Relaxed structures: K3Ta2NbO9

Biaxial strain was applied to K3Ta2NbO9 in the (110) plane. Positive strain is tensile. The atoms and the rest of the lattice relaxed, so that the only stress is the imposed one.

K3Ta2NbO9 (P4/mmm), -1% biaxial strain in the (110) plane, relaxed in PBEsol (GPAW):
{"group": "Cmmm", "cell": {"a": 5.583, "b": 5.677, "c": 11.843}, "sites": [["K", "2c", 0, 0.5, 0.5], ["K", "4l", 0, 0.5, 0.1654], ["Nb", "2a", 0, 0, 0], ["O", "2d", 0, 0, 0.5], ["O", "4e", 0.25, 0.25, 0], ["O", "4k", 0, 0, 0.166], ["O", "8m", 0.25, 0.25, 0.3329], ["Ta", "4k", 0, 0, 0.333]]}

K3Ta2NbO9 (P4/mmm), +1% biaxial strain in the (110) plane, relaxed in PBEsol (GPAW):
{"group": "Cmmm", "cell": {"a": 5.602, "b": 5.696, "c": 12.082}, "sites": [["K", "2c", 0, 0.5, 0.5], ["K", "4l", 0, 0.5, 0.1655], ["Nb", "2a", 0, 0, 0], ["O", "2d", 0, 0, 0.5], ["O", "4e", 0.25, 0.25, 0], ["O", "4k", 0, 0, 0.1662], ["O", "8m", 0.25, 0.25, 0.333], ["Ta", "4k", 0, 0, 0.3331]]}

K3Ta2NbO9 (P4/mmm), +2% biaxial strain in the (110) plane, relaxed in PBEsol (GPAW):
{"group": "Cmmm", "cell": {"a": 5.566, "b": 5.752, "c": 12.201}, "sites": [["K", "2c", 0, 0.5, 0.5], ["K", "4l", 0, 0.5, 0.1656], ["Nb", "2a", 0, 0, 0], ["O", "2d", 0, 0, 0.5], ["O", "4e", 0.25, 0.25, 0], ["O", "4k", 0, 0, 0.1663], ["O", "8m", 0.25, 0.25, 0.3331], ["Ta", "4k", 0, 0, 0.3332]]}

K3Ta2NbO9 (P4/mmm), +2% biaxial strain in the (110) plane, other dimensions held, relaxed in PBEsol (GPAW):
{"group": "Cmmm", "cell": {"a": 5.639, "b": 5.752, "c": 12.201}, "sites": [["K", "2c", 0, 0.5, 0.5], ["K", "4l", 0, 0.5, 0.1656], ["Nb", "2a", 0, 0, 0], ["O", "2d", 0, 0, 0.5], ["O", "4e", 0.25, 0.25, 0], ["O", "4k", 0, 0, 0.1663], ["O", "8m", 0.25, 0.25, 0.3331], ["Ta", "4k", 0, 0, 0.3332]]}
